Computed properties of Nb4AuAlC2 (P-6m2)

The starting structure is a calculated one from the Open Quantum Materials Database.

How was it computed?
Our DFT code relaxed the cell in r2SCAN, with our DFT code's soft PAW datasets, plane waves to 500 eV, Gaussian smearing of 0.1 eV. A copy was also relaxed with PBEsol (our DFT code) and the machine-learned potential PET-OMat-S.

Computing times, on virtual CPUs of a shared AMD EPYC server
Method | k-points | One run
r2SCAN (our DFT code) | 14×14×3 | 77 s on 1 CPU
r2SCAN (VASP) | 14×14×3 | not given
PBEsol (our DFT code) | 14×14×3 | 42 s on 1 CPU
HSE06 (our DFT code) | 13×13×3 | 2 min on 8 CPUs
PET-OMat-S | n/a | under 1 s on 1 CPU
One run is the wall time to compute the 8-atom cell from scratch, at fixed geometry with those k-points, plus any analysis of its bands, orbitals and charges, which differs between methods.

The formation energy's elemental references include diamond-cubic C. The density of states is a broadened average over interpolated bands, and can be 20% or more from the value at the Fermi level itself.

Where are the atoms?
The crystal is hexagonal, P-6m2 (No. 187), with a = 3.146 Å, c = 13.810 Å. Its sites are C 2h (1/3, 2/3, 0.2490); Al 1b (0, 0, 1/2); Nb 2i (2/3, 1/3, 0.3380), 2g (0, 0, 0.1632); Au 1e (2/3, 1/3, 0).

What is known of its stability?
At 0 K, PBEsol finds no imaginary vibration at the zone centre.

What does the calculation predict?
Property | r2SCAN | PBEsol | PET-OMat-S
Formation energy (eV/atom) | −0.566 | −0.539 | −0.474
Volume per atom (Å³) | 14.80 | 14.51 | 15.07
Bulk modulus (GPa) | n/a | 200 | 170
Density of states at E_F (states/eV per atom) | 0.36 | 0.37 | n/a
Shear modulus (GPa) | n/a | 106 | 82
Debye temperature from elasticity (K) | n/a | 471 | 416
Highest phonon at Γ (cm⁻¹) | n/a | 657 | 637

It has no band gap in r2SCAN, and the states at the Fermi level are mainly Nb d. It has none in HSE06 either.